Relaxed structures: Zn4O3S

Hydrostatic pressure was applied to Zn4O3S. The atoms and the lattice relaxed at each pressure.

Zn4O3S (I-42m), relaxed in PBEsol (our DFT code):
{"group": "I-42m", "cell": {"a": 4.772, "c": 9.357}, "sites": [["O", "2a", 0, 0, 0], ["O", "4d", 0, 0.5, 0.25], ["S", "2b", 0, 0, 0.5], ["Zn", "8i", 0.2236, 0.2236, 0.8635]]}

Zn4O3S (I-42m), relaxed in r2SCAN+D3(BJ) (our DFT code):
{"group": "I-42m", "cell": {"a": 4.766, "c": 9.335}, "sites": [["O", "2a", 0, 0, 0], ["O", "4d", 0, 0.5, 0.25], ["S", "2b", 0, 0, 0.5], ["Zn", "8i", 0.223, 0.223, 0.8632]]}

Zn4O3S (I-42m), relaxed in optB88-vdW (CP2K):
{"group": "I-42m", "cell": {"a": 4.844, "c": 9.56}, "sites": [["O", "2a", 0, 0, 0], ["O", "4d", 0, 0.5, 0.25], ["S", "2b", 0, 0, 0.5], ["Zn", "8i", 0.2236, 0.2236, 0.8639]]}

Zn4O3S (I-42m), at 4 GPa, relaxed in r2SCAN (our DFT code):
{"group": "I-42m", "cell": {"a": 4.741, "c": 9.265}, "sites": [["O", "2a", 0, 0, 0], ["O", "4d", 0, 0.5, 0.25], ["S", "2b", 0, 0, 0.5], ["Zn", "8i", 0.2229, 0.2229, 0.863]]}

Zn4O3S (I-42m), at 4 GPa, relaxed in PBEsol (our DFT code):
{"group": "I-42m", "cell": {"a": 4.73, "c": 9.238}, "sites": [["O", "2a", 0, 0, 0], ["O", "4d", 0, 0.5, 0.25], ["S", "2b", 0, 0, 0.5], ["Zn", "8i", 0.2233, 0.2233, 0.8632]]}

Zn4O3S (I-42m), at 4 GPa, relaxed in optB88-vdW (CP2K):
{"group": "I-42m", "cell": {"a": 4.796, "c": 9.434}, "sites": [["O", "2a", 0, 0, 0], ["O", "4d", 0, 0.5, 0.25], ["S", "2b", 0, 0, 0.5], ["Zn", "8i", 0.2233, 0.2233, 0.8636]]}

Zn4O3S (I-42m), at 8 GPa, relaxed in r2SCAN (our DFT code):
{"group": "I-42m", "cell": {"a": 4.707, "c": 9.155}, "sites": [["O", "2a", 0, 0, 0], ["O", "4d", 0, 0.5, 0.25], ["S", "2b", 0, 0, 0.5], ["Zn", "8i", 0.2227, 0.2227, 0.8627]]}

Zn4O3S (I-42m), at 8 GPa, relaxed in PBEsol (our DFT code):
{"group": "I-42m", "cell": {"a": 4.696, "c": 9.125}, "sites": [["O", "2a", 0, 0, 0], ["O", "4d", 0, 0.5, 0.25], ["S", "2b", 0, 0, 0.5], ["Zn", "8i", 0.2231, 0.2231, 0.8629]]}

Zn4O3S (I-42m), at 8 GPa, relaxed in optB88-vdW (CP2K):
{"group": "I-42m", "cell": {"a": 4.757, "c": 9.319}, "sites": [["O", "2a", 0, 0, 0], ["O", "4d", 0, 0.5, 0.25], ["S", "2b", 0, 0, 0.5], ["Zn", "8i", 0.2231, 0.2231, 0.8634]]}

Zn4O3S (I-42m), at 12 GPa, relaxed in r2SCAN (our DFT code):
{"group": "I-42m", "cell": {"a": 4.68, "c": 9.042}, "sites": [["O", "2a", 0, 0, 0], ["O", "4d", 0, 0.5, 0.25], ["S", "2b", 0, 0, 0.5], ["Zn", "8i", 0.2226, 0.2226, 0.8625]]}

Zn4O3S (I-42m), at 12 GPa, relaxed in PBEsol (our DFT code):
{"group": "I-42m", "cell": {"a": 4.671, "c": 9.0}, "sites": [["O", "2a", 0, 0, 0], ["O", "4d", 0, 0.5, 0.25], ["S", "2b", 0, 0, 0.5], ["Zn", "8i", 0.223, 0.223, 0.8626]]}

Zn4O3S (I-42m), at 12 GPa, relaxed in r2SCAN+D3(BJ) (our DFT code):
{"group": "I-42m", "cell": {"a": 4.671, "c": 8.988}, "sites": [["O", "2a", 0, 0, 0], ["O", "4d", 0, 0.5, 0.25], ["S", "2b", 0, 0, 0.5], ["Zn", "8i", 0.2226, 0.2226, 0.8623]]}

Zn4O3S (I-42m), at 12 GPa, relaxed in optB88-vdW (CP2K):
{"group": "I-42m", "cell": {"a": 4.726, "c": 9.201}, "sites": [["O", "2a", 0, 0, 0], ["O", "4d", 0, 0.5, 0.25], ["S", "2b", 0, 0, 0.5], ["Zn", "8i", 0.223, 0.223, 0.8631]]}
